Computed properties of Ti3VC2N2 (C2/m)

The starting structure is that of TiN (Fm-3m), with 1/2 of the N replaced by C and 1/4 of the Ti replaced by V in one ordered arrangement.

How was it computed?
Our DFT code relaxed the cell in r2SCAN, with our DFT code's soft PAW datasets, plane waves to 500 eV, Gaussian smearing of 0.1 eV. That geometry also served for the hybrid HSE06 (our DFT code). A copy was also relaxed with PBEsol (our DFT code).

Computing times, on virtual CPUs of a shared AMD EPYC server
Method | k-points | One run
r2SCAN (our DFT code) | 13×13×7 | 2.4 min on 1 CPU
r2SCAN (VASP) | 13×13×7 | not given
PBEsol (our DFT code) | 13×13×7 | 92 s on 1 CPU
mBEEF (VASP) | 13×13×7 | not given
r2SCAN+D3(BJ) (our DFT code) | 13×13×7 | 82 s on 1 CPU
HSE06 (our DFT code) | 12×12×7 | 75 s on 8 CPUs
PBEsol+DMFT (w2dynamics) | 12×8×12 | not given
One run is the wall time to compute the 8-atom cell from scratch, at fixed geometry with those k-points, plus any analysis of its bands, orbitals and charges, which differs between methods. DMFT's k-points and times are for primitive cells, which can have fewer atoms, and one run covers its bands and all the iterations of its loop.

The formation energy's elemental references include diamond-cubic C. HSE06 tends to make a metal's bands too wide and its moments too large, so a GGA is often nearer to measurement. The density of states is a broadened average over interpolated bands, and can be 20% or more from the value at the Fermi level itself.

Where are the atoms?
data_Ti3VC2N2
_symmetry_space_group_name_H-M 'C2/m'
_symmetry_Int_Tables_number 12
_cell_length_a 9.951
_cell_length_b 3.004
_cell_length_c 5.187
_cell_angle_alpha 90
_cell_angle_beta 100.5
_cell_angle_gamma 90
loop_
_atom_site_label
_atom_site_fract_x
_atom_site_fract_y
_atom_site_fract_z
C1 0.6241 0 0.3698
N1 0.8767 0 0.1223
Ti1 0.2495 0 0.249
Ti2 0 0 0.5
V1 0 0.5 0

What is known of its stability?
At 0 K, PBEsol finds no imaginary vibration at the zone centre, though the machine-learned potential PET-OMat-S finds it unstable, with imaginary vibration in a supercell of 64 atoms (down to 168i cm⁻¹).

What does the calculation predict?
Property | Method and value
Formation energy (eV/atom) | r2SCAN gives −1.345, PBEsol gives −1.286
Volume per atom (Å³) | r2SCAN gives 9.53, PBEsol gives 9.33
Bulk modulus (GPa) | PBEsol gives 295
Density of states at E_F (states/eV per atom) | r2SCAN gives 0.46, HSE06 gives 0.36, PBEsol gives 0.45
Shear modulus (GPa) | PBEsol gives 209
Debye temperature from elasticity (K) | PBEsol gives 965

It has no band gap in r2SCAN, and the states at the Fermi level are mainly V d and Ti d. It has none in HSE06 either. Dynamical mean-field theory (PBEsol+DMFT in w2dynamics; U = 4.6 eV and J = 0.57 eV on Ti d; U = 5.8 eV and J = 0.64 eV on V d; a static U of 6 eV on N p) describes the paramagnet at 600 K. Such results depend on U and J, and some true Mott insulators stay metals. The paramagnet is a Fermi liquid. It has a mass enhancement of 1.4 and no large unscreened d moment.